Crystal record: Al2Co3RhNi2 (Fmmm)

Al2Co3RhNi2 was modelled from TiCo2Ni (P4/mmm) by replacing Ti by Al, then replacing 25% of the Co by Rh in an ordered pattern.

How was it computed?
We optimised the atoms and lattice with plane-wave PBEsol in our DFT code, keeping the symmetry. For comparison we relaxed it with the machine-learned potential PET-OMat-S and N12 (VASP).

Computing times, on virtual CPUs of a shared AMD EPYC server
Method | k-points | One run
PBEsol (our DFT code) | 10×10×10 | 2.2 min on 1 CPU
N12 (VASP) | 10×10×10 | not given
r2SCAN (our DFT code) | 10×10×10 | 93 s on 2 CPUs
PET-OMat-S | n/a | under 1 s on 1 CPU
PBEsol+DMFT (w2dynamics) | 8×8×8 | not given
One run is the wall time to compute the 8-atom cell from scratch, at fixed geometry with those k-points, plus any analysis of its bands, orbitals and charges, which differs between methods. DMFT's k-points and times are for primitive cells, which can have fewer atoms, and one run covers its bands and all the iterations of its loop.

N12 is a nonseparable gradient functional of the Minnesota family, fitted to molecules and solids. The density of states is a broadened average over interpolated bands, and can be 20% or more from the value at the Fermi level itself. Bulk Al2Co3RhNi2 was computed with parallel spins. At its relaxed geometry under PBEsol, the lower of two antiparallel starts ends about 20 meV per magnetic atom higher, and no other order was tried.

Where are the atoms?
data_Al2Co3RhNi2
_symmetry_space_group_name_H-M 'Fmmm'
_symmetry_Int_Tables_number 69
_cell_length_a 6.904
_cell_length_b 7.241
_cell_length_c 7.361
_cell_angle_alpha 90
_cell_angle_beta 90
_cell_angle_gamma 90
loop_
_atom_site_label
_atom_site_fract_x
_atom_site_fract_y
_atom_site_fract_z
Al1 0.25 0 0.25
Rh1 0 0 0.5
Co1 0 0 0
Co2 0.25 0.25 0
Ni1 0 0.25 0.25

What does the calculation predict?
Property | PBEsol | PET-OMat-S | N12
Formation energy (eV/atom) | −0.287 | −0.290 | −0.311
Spin moment per atom (μB) | 0.63 | n/a | 0.55
Volume per atom (Å³) | 11.50 | 11.90 | 11.51
Bulk modulus (GPa) | 198 | 164 | n/a
Density of states within 0.4 eV of E_F (states/eV per atom) | 1.24 | n/a | 1.28
Shear modulus (GPa) | 72 | 48 | n/a
Debye temperature from elasticity (K) | 440 | 365 | n/a

It has no band gap in PBEsol, and the states at the Fermi level are mainly Co d. Dynamical mean-field theory (PBEsol+DMFT in w2dynamics; U = 7.3 eV and J = 0.88 eV on Co d; U = 8.5 eV and J = 0.93 eV on Ni d; U = 4.5 eV and J = 0.67 eV on Rh d) describes the paramagnet at 600 K. Such results depend on U and J. The paramagnet is a Fermi liquid. It has a mass enhancement of 2.2 and unscreened d moments of up to 0.9 μB.

What is known of its stability?
At 0 K, PBEsol finds no imaginary vibration at the zone centre, though r2SCAN in our DFT code finds almost no stiffness against one strain.